Tetragonal NaLaHfZrO6 from first principles

This crystal was built from NaLaZr2O6 (I-42m; itself made from SrTiO3 by substitution) by replacing 50% of the Zr by Hf in an ordered pattern.

Quantum ESPRESSO relaxed the cell in PBE, with GBRV 1.5 ultrasoft PBE pseudopotentials, cutoffs of 45 Ry for the orbitals and 360 Ry for the density, and Gaussian smearing of 0.02 eV. That geometry also served for the hybrid HSE06@PBE (GPAW). A copy was also relaxed with the machine-learned potential MACE-MPA-0.

Computing times, on virtual CPUs of a shared server
Method | k-points | One run
PBE (Quantum ESPRESSO) | 6×6×6 | 2.8 min on 4 CPUs
HSE06@PBE (GPAW) | 3×3×3 | not given
MACE-MPA-0 | n/a | under 1 s on 1 CPU
One run is the wall time to compute the 10-atom cell from scratch, at fixed geometry with those k-points, plus any analysis of its bands, orbitals and charges, which differs between methods.

A machine-learned potential finds that this structure, once disturbed, distorts and gains at least 27 meV per atom.

Method | Band gap (eV) | Formation energy (eV/atom) | Volume per atom (Å³)
PBE | 3.87 | −3.206 | 13.70
HSE06@PBE | 5.85 | n/a | n/a
MACE-MPA-0 | n/a | −3.351 | 13.71

In PBE the gap is indirect; the valence edge is mainly O p; the conduction edge is mainly Zr d, La f and Hf d.

At 0 K, MACE-MPA-0 finds it unstable, with imaginary vibration at the zone centre (down to 128i cm⁻¹).

The crystal is tetragonal (I-4). Its primitive cell in JSON:
{"lattice_angstrom": [[-2.863, 2.863, 4.1793], [2.863, -2.863, 4.1793], [2.863, 2.863, -4.1793]], "species": ["O", "O", "O", "O", "O", "O", "Na", "Hf", "Zr", "La"], "fractional": [[0.5831, 0.5814, 0.6319], [0.0489, 0.4169, 0.9984], [0.4186, 0.0505, 0.0016], [0.9495, 0.9511, 0.3681], [0.5006, 0.0006, 0.5], [0.9994, 0.4994, 0.5], [0.5, 0.5, 0.0], [0.75, 0.25, 0.5], [0.25, 0.75, 0.5], [0.0, 0.0, 0.0]]}